Relaxed structures: ThIn2PbTe4

In ThIn2PbTe4, one Te atom in 16 (next to 3 In, 2 Pb and 1 Th) was replaced by Br, Sb or I. All runs used one cell of 32 atoms, in which the atoms and the lattice relaxed.

ThIn2PbTe4 (P2/m), relaxed in r2SCAN:
{"group": "P2/m", "cell": {"a": 7.954, "b": 4.589, "c": 8.37, "beta": 108.07}, "sites": [["In", "1f", 0, 0.5, 0.5], ["In", "1g", 0.5, 0, 0.5], ["Pb", "1a", 0, 0, 0], ["Te", "2m", 0.269, 0, 0.773], ["Te", "2n", 0.2578, 0.5, 0.2307], ["Th", "1e", 0.5, 0.5, 0]]}

ThIn2PbTe4 (P2/m), relaxed in PBEsol:
{"group": "P2/m", "cell": {"a": 7.796, "b": 4.49, "c": 8.23, "beta": 108.04}, "sites": [["In", "1f", 0, 0.5, 0.5], ["In", "1g", 0.5, 0, 0.5], ["Pb", "1a", 0, 0, 0], ["Te", "2m", 0.2672, 0, 0.7676], ["Te", "2n", 0.2593, 0.5, 0.2362], ["Th", "1e", 0.5, 0.5, 0]]}

Br substituting for Te (next to 3 In, 2 Pb and 1 Th) in ThIn2PbTe4 (P2/m), 1 in 16, spin-polarized, relaxed in r2SCAN:
32
Lattice="5.4162 0 8.0433 -7.9868 9.0562 -0.0374 -7.9868 -9.0562 -0.0374" pbc="T T T"
Th -4.008 -2.339 0.002
Th -11.995 -2.189 -0.036
Pb -7.962 0.004 0.03
Th -3.992 2.264 0.002
Pb -7.962 4.524 0.03
Br -6.323 -6.792 1.569
Te -10.717 -4.51 1.767
Te -6.544 -2.308 1.84
Te -10.702 0.017 1.809
Te -2.73 -0.018 1.804
Te -10.702 4.511 1.809
Te -6.544 6.836 1.84
Te -6.536 2.264 1.858
In -9.235 -2.243 3.939
In -5.307 -0.003 3.939
In -5.307 4.531 3.939
In -1.248 -2.286 3.976
In -9.29 2.264 4
In -5.267 -4.489 4.083
In 2.72 -0.039 4.12
In -1.359 2.264 4.148
Te -4.034 -2.262 6.125
Te -7.845 0.003 6.126
Te -3.966 2.264 6.116
Te -4.034 6.79 6.125
Te -4.044 -6.792 6.154
Te 0.142 -4.531 6.163
Te 0.153 -0.009 6.241
Te 0.153 4.537 6.241
Pb -2.683 -4.412 7.898
Th -6.497 2.264 7.934
Pb -2.683 8.94 7.898

Br substituting for Te (next to 3 In, 2 Pb and 1 Th) in ThIn2PbTe4 (P2/m), 1 in 16, spin-polarized, relaxed in PBEsol (doubtful):
32
Lattice="5.2978 0 7.8855 -7.8192 8.8729 -0.032 -7.8192 -8.8729 -0.032" pbc="T T T"
Th -11.734 -2.217 -0.027
Th -3.914 -2.22 0.005
Pb -7.804 0.003 0.019
Th -3.915 2.218 0.005
Pb -7.804 4.434 0.019
Br -6.211 -6.655 1.592
Te -10.473 -4.433 1.816
Te -2.674 -4.449 1.844
Te -6.402 -2.254 1.847
Te -10.493 0.013 1.812
Te -2.654 -0.004 1.848
Te -6.402 6.691 1.847
Te -6.409 2.218 1.869
In -9.054 -2.209 3.888
In -1.234 -2.228 3.92
In -5.193 0 3.88
In -9.093 2.218 3.928
In -5.193 4.436 3.88
In -5.172 -4.412 3.975
In 2.647 -0.025 4.007
In -1.289 2.218 4.005
Te -3.962 -6.655 5.996
Te 0.148 -4.439 6.034
Te -3.951 -2.217 5.964
Te -7.672 0.003 6.002
Te -3.897 2.218 5.957
Te -3.951 6.653 5.964
Te 0.126 -0.007 6.053
Te 0.126 4.443 6.053
Pb -2.621 -4.339 7.762
Th -6.363 2.218 7.796
Pb -2.621 8.775 7.762

Sb substituting for Te (next to 3 In, 2 Pb and 1 Th) in ThIn2PbTe4 (P2/m), 1 in 16, relaxed in r2SCAN:
32
Lattice="5.3822 0 7.8451 -7.9837 9.1213 -0.0058 -7.9837 -9.1213 -0.0058" pbc="T T T"
Th -12.007 2.28 0.013
Pb -7.884 -9.027 0.104
Pb -7.884 -4.655 0.104
Te -2.742 -4.547 1.808
Te -6.507 -2.267 1.837
Te -10.726 -0.013 1.802
Te -2.756 0.006 1.805
Te -6.535 2.28 1.812
Te -2.756 4.555 1.805
Te -6.507 6.828 1.837
Sb -6.54 -6.841 1.917
In -1.157 2.28 3.783
In -5.33 -9.051 3.865
In -5.33 -4.631 3.865
In -9.325 -2.283 3.933
In -1.342 -2.278 3.939
In -5.276 -0.009 3.946
In -9.287 2.28 3.913
In -5.276 4.57 3.946
Te -4.072 -6.841 5.999
Te 0.133 -4.565 6.035
Te -4.091 -2.284 5.966
Te -7.851 0.004 6.029
Te 0.133 0 6.025
Te -4.093 2.28 6.012
Te 0.133 4.561 6.025
Te -4.091 6.845 5.966
Th -6.587 -2.284 7.823
Th 1.397 -2.277 7.829
Pb -2.62 -0.004 7.806
Th 1.382 2.28 7.836
Pb -2.62 4.564 7.806

Sb substituting for Te (next to 3 In, 2 Pb and 1 Th) in ThIn2PbTe4 (P2/m), 1 in 16, relaxed in PBEsol:
32
Lattice="5.2768 0 7.7357 -7.8247 8.9199 -0.0075 -7.8247 -8.9199 -0.0075" pbc="T T T"
Th -11.778 2.23 0.007
Pb -7.737 -8.837 0.082
Pb -7.737 -4.542 0.082
Te -2.688 -4.447 1.815
Te -10.513 -0.013 1.807
Te -2.694 0.008 1.815
Te -6.401 2.23 1.832
Te -2.694 4.452 1.815
Sb -6.41 -6.69 1.921
Te -6.382 -2.208 1.851
Te -6.382 6.668 1.851
In -5.216 -8.863 3.817
In -5.216 -4.517 3.817
In -9.102 2.23 3.849
In -1.17 2.23 3.763
In -9.122 -2.233 3.862
In -1.298 -2.227 3.869
In -5.167 -0.006 3.886
In -5.167 4.466 3.886
Te -3.98 -6.69 5.882
Te -7.701 -4.464 5.894
Te -3.997 -2.251 5.859
Te -7.692 -0.001 5.896
Te 0.124 0.004 5.902
Te -4.001 2.23 5.888
Te -7.692 4.461 5.896
Te -3.997 6.711 5.859
Th -6.459 -2.236 7.712
Th 1.365 -2.224 7.72
Pb -2.568 -0.008 7.702
Th 1.356 2.23 7.724
Pb -2.568 4.468 7.702

I substituting for Te (next to 3 In, 2 Pb and 1 Th) in ThIn2PbTe4 (P2/m), 1 in 16, spin-polarized, relaxed in r2SCAN:
32
Lattice="5.4323 0 8.0586 -8.0038 9.0794 -0.0421 -8.0038 -9.0794 -0.0421" pbc="T T T"
Th -4.019 -2.355 -0.007
Th -12.023 -2.184 -0.049
Pb -7.968 0.008 0.027
Th -3.989 2.27 -0.021
Pb -7.968 4.532 0.027
Te -10.743 -4.518 1.743
I -6.48 -6.81 1.762
Te -6.561 -2.309 1.827
Te -10.717 0.021 1.793
Te -2.739 -0.022 1.785
Te -6.527 2.27 1.842
Te -10.717 4.518 1.793
Te -6.561 6.849 1.827
In -9.245 -2.252 3.929
In -5.326 0.004 3.927
In -5.326 4.536 3.927
In -1.241 -2.288 3.971
In -9.303 2.27 3.993
In -5.232 -4.438 4.121
In -5.232 8.978 4.121
In -1.39 2.27 4.159
Te -4.042 -6.81 6.138
Te -4.037 -2.207 6.143
Te -7.86 0.015 6.137
Te -3.975 2.27 6.119
Te -4.037 6.747 6.143
Te 0.144 -4.555 6.179
Te 0.174 -0.014 6.238
Te 0.174 4.553 6.238
Pb -2.701 -4.396 7.889
Th -6.469 2.27 7.921
Pb -2.701 8.936 7.889

I substituting for Te (next to 3 In, 2 Pb and 1 Th) in ThIn2PbTe4 (P2/m), 1 in 16, spin-polarized, relaxed in PBEsol (doubtful):
32
Lattice="5.3103 0 7.8944 -7.8347 8.8994 -0.034 -7.8347 -8.8994 -0.034" pbc="T T T"
Th -11.763 -2.211 -0.037
Th -3.928 -2.239 -0.003
Pb -7.805 0.011 0.023
Th -3.909 2.225 -0.017
Pb -7.805 4.439 0.023
I -6.351 -6.675 1.768
Te -10.501 -4.441 1.795
Te -6.416 -2.26 1.839
Te -10.51 0.018 1.799
Te -2.666 -0.008 1.829
Te -10.51 4.432 1.799
Te -6.416 6.71 1.839
Te -6.398 2.225 1.857
In -9.069 -2.217 3.882
In -1.234 -2.233 3.916
In -5.212 0.005 3.87
In -9.103 2.225 3.915
In -5.212 4.445 3.87
In -5.134 -4.358 4.015
In -1.328 2.225 4.013
In -5.134 8.808 4.015
Te -3.958 -6.675 5.98
Te 0.144 -4.464 6.043
Te -3.956 -2.159 5.981
Te -7.691 0.015 6.009
Te 0.143 -0.008 6.047
Te -3.9 2.225 5.955
Te 0.143 4.457 6.047
Te -3.956 6.609 5.981
Pb -2.643 -4.323 7.749
Pb -2.643 8.773 7.749
Th -6.336 2.225 7.777
